Relaxed structures: NaI

Hydrostatic pressure was applied to NaI. The atoms and the lattice relaxed at each pressure.

NaI (Fm-3m), at 1 GPa, relaxed in LDA (Quantum ESPRESSO):
{"group": "Fm-3m", "cell": {"a": 6.168}, "sites": [["I", "4b", 0, 0, 0.5], ["Na", "4a", 0, 0, 0]]}

NaI (Fm-3m), at 2 GPa, relaxed in r2SCAN (VASP):
{"group": "Fm-3m", "cell": {"a": 6.251}, "sites": [["I", "4b", 0, 0, 0.5], ["Na", "4a", 0, 0, 0]]}

NaI (Fm-3m), at 2 GPa, relaxed in LDA (Quantum ESPRESSO):
{"group": "Fm-3m", "cell": {"a": 6.095}, "sites": [["I", "4b", 0, 0, 0.5], ["Na", "4a", 0, 0, 0]]}

NaI (Fm-3m), at 3 GPa, relaxed in r2SCAN (VASP):
{"group": "Fm-3m", "cell": {"a": 6.178}, "sites": [["I", "4b", 0, 0, 0.5], ["Na", "4a", 0, 0, 0]]}

NaI (Fm-3m), at 3 GPa, relaxed in LDA (Quantum ESPRESSO):
{"group": "Fm-3m", "cell": {"a": 6.032}, "sites": [["I", "4b", 0, 0, 0.5], ["Na", "4a", 0, 0, 0]]}

NaI (Fm-3m), at 3 GPa, relaxed in PBE (SIESTA):
{"group": "Fm-3m", "cell": {"a": 6.233}, "sites": [["I", "4b", 0, 0, 0.5], ["Na", "4a", 0, 0, 0]]}

NaI (Fm-3m), at 4 GPa, relaxed in r2SCAN (VASP):
{"group": "Fm-3m", "cell": {"a": 6.118}, "sites": [["I", "4b", 0, 0, 0.5], ["Na", "4a", 0, 0, 0]]}

NaI (Fm-3m), at 4 GPa, relaxed in LDA (Quantum ESPRESSO):
{"group": "Fm-3m", "cell": {"a": 5.976}, "sites": [["I", "4b", 0, 0, 0.5], ["Na", "4a", 0, 0, 0]]}

NaI (Fm-3m), at 4 GPa, relaxed in MS2 (GPAW):
{"group": "Fm-3m", "cell": {"a": 6.118}, "sites": [["I", "4b", 0, 0, 0.5], ["Na", "4a", 0, 0, 0]]}

NaI (Fm-3m), at 4 GPa, relaxed in PBE (SIESTA):
{"group": "Fm-3m", "cell": {"a": 6.167}, "sites": [["I", "4b", 0, 0, 0.5], ["Na", "4a", 0, 0, 0]]}
